Relaxed structures: ZnTe

In ZnTe, every Zn atom was replaced by Mg, Cd or Hg. Each began in the structure of ZnTe, and the atoms and the lattice relaxed within its symmetry.

ZnTe (P6422), relaxed in PBE (VASP):
{"group": "P6_422", "cell": {"a": 4.346, "c": 9.767}, "sites": [["Te", "3c", 0, 0.5, "1/3"], ["Zn", "3d", 0, 0.5, "5/6"]]}

MgTe (P6422), relaxed in PBE (VASP):
{"group": "P6_422", "cell": {"a": 4.473, "c": 10.538}, "sites": [["Mg", "3d", 0, 0.5, "5/6"], ["Te", "3c", 0, 0.5, "1/3"]]}

MgTe (P6422), relaxed in LDA (CP2K):
{"group": "P6_422", "cell": {"a": 4.418, "c": 10.413}, "sites": [["Mg", "3d", 0, 0.5, "5/6"], ["Te", "3c", 0, 0.5, "1/3"]]}

CdTe (P6422), relaxed in PBE (VASP):
{"group": "P6_422", "cell": {"a": 4.619, "c": 10.482}, "sites": [["Cd", "3d", 0, 0.5, "5/6"], ["Te", "3c", 0, 0.5, "1/3"]]}

HgTe (P6422), unstable to distortion according to a learned potential, relaxed in PBE (VASP):
{"group": "P6_422", "cell": {"a": 4.68, "c": 10.415}, "sites": [["Hg", "3d", 0, 0.5, "5/6"], ["Te", "3c", 0, 0.5, "1/3"]]}
